Relaxed structures: Al2AsSb

The amount of Cd in Al2AsSb was varied, by putting it in place of one Al atom (site 5 of 6) in cells of 24 and 12 atoms. In each cell the atoms and the lattice relaxed.

Al2AsSb (Pm), relaxed in MS-B86bl (VASP):
{"group": "Pm", "cell": {"a": 7.31, "b": 4.223, "c": 10.351, "beta": 90.02}, "sites": [["Al", "1a", 0.3357, 0, 0.6844], ["Al", "1a", 0.6669, 0, 0.3166], ["Al", "1a", 0.9855, 0, 0.9906], ["Al", "1b", 0.1668, 0.5, 0.3347], ["Al", "1b", 0.5135, 0.5, 0.9957], ["Al", "1b", 0.8313, 0.5, 0.6765], ["As", "1a", 0.6658, 0, 0.0749], ["As", "1a", 0.9973, 0, 0.75], ["As", "1b", 0.5031, 0.5, 0.7563], ["Sb", "1a", 0.3386, 0, 0.4248], ["Sb", "1b", 0.167, 0.5, 0.0779], ["Sb", "1b", 0.8284, 0.5, 0.4174]]}

Cd substituting for Al (site 5 of 6) in Al2AsSb (Pm), 8.33% Cd, spin-polarized, relaxed in r2SCAN (VASP):
24
Lattice="-7.2503 4.1807 0.008 7.2503 4.1807 -0.008 0.0114 -4.1807 -10.4201" pbc="T T T"
Al -3.519 -2.09 -10.371
Al -3.518 2.09 -10.38
Al -0.106 -0.01 -10.279
Al 7.145 0.01 -10.287
As -3.591 2.09 -7.906
As 3.681 2.09 -7.932
As -0.017 -0.016 -7.8
As -0.017 4.197 -7.8
Al -4.795 -0.016 -7.169
Al 2.455 0.016 -7.177
Al -1.215 2.09 -7.064
Al -1.229 -2.09 -7.038
Sb 2.506 0.06 -4.51
Sb 2.506 4.12 -4.51
Sb -1.244 2.09 -4.372
Sb 5.935 2.09 -4.398
Al 1.209 2.09 -3.476
Cd 1.226 6.271 -3.385
Al -2.408 4.175 -3.269
Al 4.842 4.186 -3.277
Sb 1.205 2.09 -0.824
As -2.424 4.178 -0.784
As 4.827 4.183 -0.792
Sb 1.195 6.271 -0.679

Cd substituting for Al (site 5 of 6) in Al2AsSb (Pm), 8.33% Cd, spin-polarized, relaxed in PBEsol (VASP):
24
Lattice="-7.248 4.1676 0.0119 7.248 4.1676 -0.0119 0.017 -4.1676 -10.4063" pbc="T T T"
Al -3.514 -2.084 -10.357
Al -3.513 2.084 -10.365
Al -0.102 -0.012 -10.263
Al 7.146 0.012 -10.275
As -3.587 2.084 -7.892
As 3.686 2.084 -7.921
As -0.012 -0.017 -7.784
As -0.012 4.184 -7.784
Al -4.791 -0.017 -7.157
Al 2.457 0.017 -7.169
Al -1.212 2.084 -7.054
Al -1.226 -2.084 -7.018
Sb 2.507 0.051 -4.507
Sb 2.507 4.117 -4.507
Sb -1.246 2.084 -4.371
Sb 5.955 2.084 -4.39
Al 1.208 2.084 -3.476
Cd 1.232 6.251 -3.382
Al -2.408 4.167 -3.265
Al 4.84 4.168 -3.277
Sb 1.206 2.084 -0.827
As -2.424 4.165 -0.783
As 4.824 4.17 -0.795
Sb 1.195 6.251 -0.687

Cd substituting for Al (site 5 of 6) in Al2AsSb (Pm), 8.33% Cd, spin-polarized, relaxed in MS-B86bl (VASP):
24
Lattice="-7.2921 4.2051 0.0087 7.2921 4.2051 -0.0087 0.0123 -4.2051 -10.4838" pbc="T T T"
Al -3.542 -2.103 -10.435
Al 7.19 0.008 -10.354
Al -3.54 2.103 -10.443
Al -0.102 -0.008 -10.345
As -3.613 2.103 -7.952
As 3.7 2.103 -7.978
As -0.017 -0.015 -7.849
As -0.017 4.22 -7.849
Al -4.824 -0.016 -7.206
Al 2.468 0.016 -7.215
Al -1.236 -2.103 -7.079
Al -1.223 2.103 -7.104
Sb 2.517 0.052 -4.53
Sb 2.517 4.153 -4.53
Sb -1.25 2.103 -4.399
Sb 5.98 2.103 -4.422
Al 1.218 2.103 -3.497
Cd 1.234 6.308 -3.411
Al -2.42 4.199 -3.29
Al 4.872 4.211 -3.299
Sb 1.211 2.103 -0.83
As -2.437 4.203 -0.789
As 4.855 4.207 -0.797
Sb 1.202 6.308 -0.703

Cd substituting for Al (site 5 of 6) in Al2AsSb (Pm), 16.7% Cd, relaxed in r2SCAN (VASP):
12
Lattice="0 4.1576 0 -7.2428 0 0.0266 -0.037 0 10.5653" pbc="T T T"
Al -3.535 2.079 0.046
Al -0.128 0 0.189
As -3.575 2.079 2.508
As -0.033 0 2.676
Al -4.787 0 3.265
Al -1.243 2.079 3.421
Sb -4.705 0 5.935
Sb -1.367 2.079 6.092
Cd -6.068 2.079 7.167
Al -2.418 0 7.285
As -2.459 0 9.771
Sb -6.099 2.079 9.887

Cd substituting for Al (site 5 of 6) in Al2AsSb (Pm), 16.7% Cd, relaxed in PBEsol (VASP):
12
Lattice="0 4.1513 0 -7.2175 0 0.0273 -0.038 0 10.5509" pbc="T T T"
Al -3.528 2.076 0.042
Al -0.126 0 0.194
As -3.565 2.076 2.504
As -0.031 0 2.68
Al -4.768 0 3.265
Al -1.24 2.076 3.419
Sb -4.691 0 5.931
Sb -1.36 2.076 6.084
Cd -6.042 2.076 7.146
Al -2.408 0 7.284
As -2.452 0 9.764
Sb -6.085 2.076 9.855

Cd substituting for Al (site 5 of 6) in Al2AsSb (Pm), 16.7% Cd, relaxed in MS-B86bl (VASP):
12
Lattice="0 4.1806 0 -7.2772 0 0.0266 -0.0369 0 10.6232" pbc="T T T"
Al -3.558 2.09 0.046
Al -0.124 0 0.185
As -3.598 2.09 2.526
As -0.035 0 2.688
Al -4.813 0 3.292
Al -1.251 2.09 3.443
Sb -4.729 0 5.979
Sb -1.364 2.09 6.13
Cd -6.091 2.09 7.196
Al -2.423 0 7.328
As -2.471 0 9.83
Sb -6.131 2.09 9.918
